Relaxed structures: MgInAlO4

One point defect at a time was put into MgInAlO4: O interstitial; Al interstitial. The perfect cell has 28 atoms. Its lattice was held, and the atoms relaxed.

A neutral O interstitial in MgInAlO4 (R3m), 28-atom cell, relaxed in PBEsol (VASP):
29
Lattice="6.57 0 0 -3.285 -5.6898 0 -3.285 1.8966 -8.3905" pbc="T T T"
In -0.008 -3.798 -8.326
In -1.629 -0.94 -8.284
In 1.586 -0.914 -8.165
In 0.001 1.83 -8.165
O -4.909 -2.834 -7.205
O -1.64 -2.824 -7.17
O -3.266 -0.008 -7.17
O -0.049 -0.028 -7.128
O -3.308 -3.823 -5.333
O -0.003 -3.795 -5.297
Al -1.67 -2.844 -5.329
Al 1.642 -2.845 -5.335
O -1.657 -0.956 -5.276
O 1.605 -0.953 -5.333
Al -0.033 -0.019 -5.273
Al 3.271 -0.024 -5.329
O -1.707 -2.865 -3.508
O 1.655 -2.838 -3.503
O 3.235 -0.046 -3.508
O -0.03 -0.017 -3.422
Mg -0.02 -3.805 -3.118
Mg -3.319 -3.805 -2.919
Mg -1.691 -0.976 -2.916
Mg 1.616 -0.972 -2.919
O 0.584 -4.332 -1.255
O -0.175 -3.018 -1.255
O 3.328 -3.771 -0.936
O 4.907 -0.96 -0.921
O 1.684 -0.922 -0.936

A neutral Al interstitial in MgInAlO4 (R3m), 28-atom cell, relaxed in PBEsol (VASP):
{"group": "R3m", "cell": {"a": 6.57, "c": 25.172}, "sites": [["Al", "3a", 0, 0, 0.7824], ["Al", "3a", 0, 0, 0.9479], ["Al", "9b", 0.1736, 0.3473, 0.1238], ["In", "3a", 0, 0, 0.0398], ["In", "9b", 0.0025, 0.5013, 0.0003], ["Mg", "3a", 0, 0, 0.2158], ["Mg", "9b", 0.0128, 0.5064, 0.2104], ["O", "3a", 0, 0, 0.1238], ["O", "3a", 0, 0, 0.2924], ["O", "3a", 0, 0, 0.7107], ["O", "3a", 0, 0, 0.8763], ["O", "9b", 0.0045, 0.5022, 0.8617], ["O", "9b", 0.167, 0.3339, 0.6201], ["O", "9b", 0.1767, 0.3535, 0.4621], ["O", "9b", 0.1913, 0.3826, 0.054]]}
